Relaxed structures: Na2MnSnO4

One point defect at a time was put into Na2MnSnO4: O vacancy (next to 1 Mn, 3 Na and 2 Sn); Mn vacancy; H interstitial. The perfect cell has 32 atoms. Its lattice was held, and the atoms relaxed.

A neutral O vacancy (next to 1 Mn, 3 Na and 2 Sn) in Na2MnSnO4 (P2/m), 32-atom cell, spin-polarized, relaxed in PBEsol:
31
Lattice="3.669 0 5.3939 -5.5434 6.3364 0.0242 -5.5434 -6.3364 0.0242" pbc="T T T"
Na -8.227 1.584 0.084
O -4.63 -1.44 1.521
O -4.469 1.584 1.545
O -4.63 4.608 1.521
O -1.897 -0.024 1.632
O -1.897 3.193 1.632
O -1.69 -3.274 1.753
O -7.233 0.106 1.777
Sn -3.767 -6.267 2.642
Sn -3.767 -3.238 2.642
Mn -6.459 -1.565 2.718
Mn -0.915 -1.603 2.694
Sn -3.708 -0.002 2.687
Sn -3.708 3.17 2.687
Mn -6.454 1.584 2.827
Mn -0.986 1.584 2.785
O -5.626 -3.104 3.829
O -2.937 -1.603 3.817
O -0.083 -0.065 3.805
O -5.489 0.112 3.831
O -5.489 3.056 3.831
O -2.937 4.771 3.817
O -2.845 1.584 3.859
O -2.782 -4.752 3.997
Na -1.936 -3.069 5.381
Na -4.684 -1.591 5.41
Na 0.859 -1.577 5.386
Na -1.871 0.037 5.409
Na 0.932 1.584 5.389
Na -1.871 3.131 5.409
Na -1.936 6.237 5.381

A neutral O vacancy (next to 1 Mn, 3 Na and 2 Sn) in Na2MnSnO4 (P2/m), 32-atom cell, spin-polarized, relaxed in r2SCAN:
31
Lattice="3.6844 0 5.385 -5.5379 6.3436 0.0045 -5.5379 -6.3436 0.0045" pbc="T T T"
Na -8.23 1.586 0.04
O -4.579 -1.471 1.506
O -4.477 1.586 1.528
O -4.579 4.643 1.506
O -1.911 -0.009 1.599
O -1.911 3.181 1.599
O -1.734 -3.302 1.698
O -7.271 0.13 1.702
Sn -3.756 -6.272 2.643
Sn -3.756 -3.243 2.643
Mn -6.46 -1.585 2.696
Mn -0.922 -1.587 2.692
Sn -3.697 0.002 2.659
Sn -3.697 3.17 2.659
Mn -6.452 1.586 2.762
Mn -0.952 1.586 2.756
O -5.539 -3.136 3.845
O -2.925 -1.606 3.787
O -0.001 -0.036 3.84
O -5.469 0.125 3.786
O -2.843 1.586 3.826
O -5.469 3.047 3.786
O -2.925 4.778 3.787
O -2.779 -4.758 3.963
Na -1.922 -3.071 5.355
Na -4.647 -1.578 5.38
Na 0.891 -1.594 5.375
Na -1.839 0.039 5.386
Na 0.945 1.586 5.381
Na -1.839 3.133 5.386
Na -1.922 6.243 5.355

A neutral Mn vacancy in Na2MnSnO4 (P2/m), 32-atom cell, spin-polarized, relaxed in PBEsol:
{"group": "C2/m", "cell": {"a": 11.087, "b": 12.673, "c": 6.523, "beta": 123.97}, "sites": [["Mn", "2c", 0, 0, 0.5], ["Mn", "4h", 0, 0.2482, 0.5], ["Na", "2a", 0, 0, 0], ["Na", "2b", 0, 0.5, 0], ["Na", "4g", 0, 0.2404, 0], ["Na", "8j", 0.2314, 0.3767, 0.9753], ["O", "4i", 0.2393, 0, 0.2806], ["O", "4i", 0.242, 0.5, 0.2755], ["O", "8j", 0.0209, 0.3509, 0.3026], ["O", "8j", 0.0273, 0.1279, 0.3258], ["O", "8j", 0.2496, 0.2498, 0.7211], ["Sn", "8j", 0.2416, 0.3745, 0.4953]]}

A neutral Mn vacancy in Na2MnSnO4 (P2/m), 32-atom cell, spin-polarized, relaxed in r2SCAN:
{"group": "C2/m", "cell": {"a": 11.076, "b": 12.687, "c": 6.525, "beta": 124.33}, "sites": [["Mn", "2c", 0, 0, 0.5], ["Mn", "4h", 0, 0.2493, 0.5], ["Na", "2a", 0, 0, 0], ["Na", "2b", 0, 0.5, 0], ["Na", "4g", 0, 0.242, 0], ["Na", "8j", 0.2327, 0.3771, 0.9766], ["O", "4i", 0.2386, 0, 0.2814], ["O", "4i", 0.2435, 0.5, 0.2785], ["O", "8j", 0.0217, 0.3532, 0.3015], ["O", "8j", 0.0269, 0.1308, 0.3208], ["O", "8j", 0.2492, 0.2498, 0.7196], ["Sn", "8j", 0.2426, 0.3745, 0.4966]]}

A neutral H interstitial in Na2MnSnO4 (P2/m), 32-atom cell, spin-polarized, relaxed in PBEsol:
33
Lattice="3.669 0 5.3939 -5.5434 6.3364 0.0242 -5.5434 -6.3364 0.0242" pbc="T T T"
Na -5.615 -3.18 0.037
Na -2.77 -1.609 0.014
Na -2.77 1.513 0.014
Na -5.615 3.084 0.037
H -7.515 -0.048 0.541
O -4.581 -4.804 1.528
O -7.428 -0.048 1.519
O -4.581 4.708 1.528
O -1.963 -3.22 1.591
O -4.589 -1.63 1.57
O -1.987 -0.048 1.626
O -4.589 1.534 1.57
O -1.963 3.124 1.591
Sn -3.721 -3.222 2.7
Mn -0.982 -1.622 2.683
Sn -3.747 -0.048 2.749
Sn 1.734 -0.048 2.704
Mn -0.982 1.526 2.683
Sn -3.721 3.126 2.7
Mn -6.468 -1.704 2.764
Mn -6.468 1.608 2.764
O -2.84 -4.829 3.823
O -5.497 -3.278 3.802
O -5.521 -0.048 3.842
O 0.017 -0.048 3.824
O -5.497 3.182 3.802
O -2.84 4.733 3.823
O -2.91 -1.634 3.907
O -2.91 1.537 3.907
Na -1.692 -0.048 5.343
Na -4.783 -1.828 5.36
Na -4.783 1.732 5.36
Na -1.876 6.288 5.383

A neutral H interstitial in Na2MnSnO4 (P2/m), 32-atom cell, spin-polarized, relaxed in r2SCAN:
33
Lattice="3.6844 0 5.385 -5.5379 6.3436 0.0045 -5.5379 -6.3436 0.0045" pbc="T T T"
Na -5.603 -3.18 0.013
Na -2.77 -1.618 0.004
Na -2.77 1.521 0.004
Na -5.603 3.084 0.013
H -7.48 -0.048 0.479
O -7.395 -0.048 1.443
O -4.569 -4.798 1.512
O -4.569 4.702 1.512
O -1.97 -3.225 1.568
O -4.565 -1.631 1.551
O -1.992 -0.048 1.593
O -4.565 1.535 1.551
O -1.97 3.129 1.568
Sn -3.712 -3.224 2.68
Mn -6.457 -1.698 2.728
Mn -0.972 -1.627 2.668
Sn -3.731 -0.048 2.718
Sn 1.738 -0.048 2.708
Mn -0.972 1.531 2.668
Mn -6.457 1.602 2.728
Sn -3.712 3.128 2.68
O -2.839 -4.821 3.805
O -5.469 -3.273 3.785
O -5.491 -0.048 3.817
O 0.029 -0.048 3.824
O -5.469 3.177 3.785
O -2.839 4.725 3.805
O -2.905 -1.631 3.874
O -2.905 1.535 3.874
Na -4.755 -1.816 5.331
Na -1.671 -0.048 5.326
Na -4.755 1.72 5.331
Na -1.866 6.296 5.362
